Hf4FeCuP2 (Pm)

The starting structure is a calculated one from the Open Quantum Materials Database.

r2SCAN: meta-GGA DFT (VASP), gave the structure
HSE06: hybrid DFT (VASP), at the r2SCAN geometry
PBEsol: plane-wave DFT (Quantum ESPRESSO), relaxed for itself
PET-OMat-S: machine-learned potential, relaxed for itself

Computing times, on virtual CPUs of a shared Intel Xeon server
Method | k-points | One run
r2SCAN (VASP) | 8×10×5 | not given
r2SCAN (GPAW) | 8×10×5 | 5.6 min on 8 CPUs
PBEsol (Quantum ESPRESSO) | 8×10×5 | not given
HSE06 (VASP) | 6×8×4 | not given
PET-OMat-S | n/a | under 1 s on 1 CPU
PBEsol+DMFT (w2dynamics) | 10×8×6 | not given
One run is the wall time to compute the 8-atom cell from scratch, at fixed geometry with those k-points, plus any analysis of its bands, orbitals and charges, which differs between methods. HSE06 (VASP) takes its exact exchange from every second k-point along each axis. DMFT's k-points and times are for primitive cells, which can have fewer atoms, and one run covers its bands and all the iterations of its loop.

The properties listed below are for a state with no moment on Fe. The formation energy's elemental references include orthorhombic P. HSE06 tends to make a metal's bands too wide and its moments too large, so a GGA is often nearer to measurement. The density of states is a broadened average over interpolated bands, and can be 20% or more from the value at the Fermi level itself. The k-mesh alone can make changes of about 3% in the density of states, so its trend here is hardly resolved.

Property | Method and value
Formation energy (eV/atom) | r2SCAN gives −0.808, PBEsol gives −0.877, PET-OMat-S gives −0.801
Volume per atom (Å³) | r2SCAN gives 16.21, PBEsol gives 15.94, PET-OMat-S gives 16.46
Bulk modulus (GPa) | PET-OMat-S gives 156
Density of states at E_F (states/eV per atom) | r2SCAN gives 0.57, HSE06 gives 0.38, PBEsol gives 0.64

It has no band gap in r2SCAN, and the states at the Fermi level are mainly Hf d and Fe d. It has none in HSE06 either. Dynamical mean-field theory (PBEsol+DMFT in w2dynamics; U = 6.6 eV and J = 0.82 eV on Fe d; a static U of 2 eV on P p) describes the paramagnet at 600 K. Such results depend on U and J, and some true Mott insulators stay metals. The paramagnet is a Fermi liquid. It has a mass enhancement of 1.2 and no large unscreened d moment.

At 0 K, PET-OMat-S finds no imaginary vibration in a supercell of 32 atoms.

The crystal is monoclinic, Pm (No. 6), with a = 5.168 Å, b = 3.570 Å, c = 7.439 Å, β = 109.1°. Its sites are P 1a (0.580, 0, 0.141), 1b (0.857, 1/2, 0.724); Fe 1a (0.083, 0, 0.637); Cu 1b (0.356, 1/2, 0.222); Hf 1a (0.002, 0, 0.000), 1a (0.499, 0, 0.516), 1b (0.939, 1/2, 0.374), 1b (0.425, 1/2, 0.851).